Relaxed structures: WMoS4

In a sheet of WMoS4, every S atom was replaced by O, Se or Te. Each began in the structure of WMoS4, and the atoms and the in-plane lattice relaxed within its symmetry.

A sheet of WMoO4, relaxed in PBEsol (VASP):
6
Lattice="4.8635 0 0 0 2.8079 0 0 0 15.5518" pbc="T T F"
O 3.232 0 6.55
O 0.821 1.404 6.551
Mo 0.008 0 7.776
W 2.424 1.404 7.776
O 3.232 0 9.002
O 0.821 1.404 9.001
